Computed properties of Be2Hg2Zn3Te7 (R3m)

This crystal was modelled from Cd2Hg2Zn3Te7 (R3m; itself made from CdTe by substitution) by replacing Cd by Be.

The DFT code relaxed the cell in HSE06, with the DFT code's soft PAW datasets, plane waves to 420 eV, Gaussian smearing of 0.02 eV, and energies, forces and stresses corrected to twice the k-points along each axis by r2SCAN's change. A copy was also relaxed with r2SCAN and the hybrid PBEsol0+SOC.

Computing times, on virtual CPUs of a shared AMD EPYC server
Method | k-points | One run
HSE06 | 3×3×3 | 95 s on 2 CPUs
r2SCAN | 7×7×7 | 3.2 min on 2 CPUs
r2SCAN+rVV10 | 7×7×7 | 2.1 min on 2 CPUs
PBEsol0+SOC | 4×4×4 | 4.7 min on 16 CPUs
One run is the wall time to compute the 14-atom cell from scratch, at fixed geometry with those k-points, plus any analysis of its bands, orbitals and charges, which differs between methods. Semilocal runs correct the energies, forces and stresses of HSE06 and PBEsol0+SOC for a coarse k-mesh, and a single run's time leaves them out.

PBEsol0 is a global hybrid on PBEsol. The HSE06 k-mesh is coarse, which can put its gap about 0.1 eV off.

data_Be2Hg2Zn3Te7
_symmetry_space_group_name_H-M 'R3m'
_symmetry_Int_Tables_number 160
_cell_length_a 4.32
_cell_length_b 4.32
_cell_length_c 74.814
_cell_angle_alpha 90
_cell_angle_beta 90
_cell_angle_gamma 120
loop_
_atom_site_label
_atom_site_fract_x
_atom_site_fract_y
_atom_site_fract_z
Zn1 0 0 0.9984
Zn2 0 0 0.1413
Zn3 0 0 0.8554
Be1 0 0 0.4299
Be2 0 0 0.287
Te1 0 0 0.0336
Te2 0 0 0.7539
Te3 0 0 0.4624
Te4 0 0 0.1767
Te5 0 0 0.8907
Te6 0 0 0.611
Te7 0 0 0.3195
Hg1 0 0 0.7166
Hg2 0 0 0.5737

Property | HSE06 | r2SCAN | PBEsol0+SOC
Band gap (eV) | 1.40 | 0.92 | 1.76
Formation energy (eV/atom) | −0.429 | −0.377 | n/a
Volume per atom (Å³) | 28.79 | 28.70 | 27.70
Harmonic-mean electron mass (m_e) | n/a | 0.099 | n/a
Harmonic-mean hole mass (m_e) | n/a | 0.26 | n/a

In HSE06 the gap is direct.

At 0 K, HSE06 finds no imaginary vibration at the zone centre, though the machine-learned potential PET-OMat-S finds a vibration that is very soft or unstable.